Relaxed structures: Fe3Pt2Pd

In Fe3Pt2Pd, the spins of the Fe atoms were started parallel, alternating in sign from one plane of Fe to the next, or absent. Indices refer to the conventional cell of the ordered crystal (Imma). On the tetragonal axes of the simpler crystal in which Pd and Pt aren't told apart, (110) is of the type {111}. The atoms, the lattice and the sizes of the moments relaxed in each state.

Fe3Pt2Pd (Imma), spins ferromagnetic, relaxed in PBEsol (VASP):
{"group": "Imma", "cell": {"a": 3.789, "b": 7.427, "c": 11.361}, "sites": [["Fe", "4a", 0, 0, 0], ["Fe", "8h", 0, 0.0005, 0.3338], ["Pd", "4e", 0, 0.25, 0.832], ["Pt", "4e", 0, 0.25, 0.1662], ["Pt", "4e", 0, 0.25, 0.5018]]}

Fe3Pt2Pd (Imma), spins alternating (110) planes, relaxed in r2SCAN (VASP):
{"group": "Imma", "cell": {"a": 3.947, "b": 7.159, "c": 11.81}, "sites": [["Fe", "4b", 0, 0, 0.5], ["Fe", "8h", 0, 0.0011, 0.8339], ["Pd", "4e", 0, 0.25, 0.3325], ["Pt", "4e", 0, 0.25, 0.0012], ["Pt", "4e", 0, 0.25, 0.6666]]}

Fe3Pt2Pd (Imma), spins alternating (110) planes, relaxed in PBEsol (VASP):
{"group": "Imma", "cell": {"a": 3.818, "b": 7.285, "c": 11.43}, "sites": [["Fe", "4b", 0, 0, 0.5], ["Fe", "8h", 0, 0.0009, 0.1661], ["Pd", "4e", 0, 0.25, 0.6676], ["Pt", "4e", 0, 0.25, 0.3337], ["Pt", "4e", 0, 0.25, 0.9986]]}

Fe3Pt2Pd (Imma), no spin, relaxed in r2SCAN (VASP):
{"group": "Imma", "cell": {"a": 3.725, "b": 7.306, "c": 11.167}, "sites": [["Fe", "4a", 0, 0, 0], ["Fe", "8h", 0, 0.0015, 0.3343], ["Pd", "4e", 0, 0.25, 0.8328], ["Pt", "4e", 0, 0.25, 0.166], ["Pt", "4e", 0, 0.25, 0.5012]]}

Fe3Pt2Pd (Imma), no spin, relaxed in PBEsol (VASP):
{"group": "Imma", "cell": {"a": 3.704, "b": 7.258, "c": 11.105}, "sites": [["Fe", "4a", 0, 0, 0], ["Fe", "8h", 0, 0.0014, 0.3342], ["Pd", "4e", 0, 0.25, 0.8327], ["Pt", "4e", 0, 0.25, 0.1661], ["Pt", "4e", 0, 0.25, 0.5013]]}
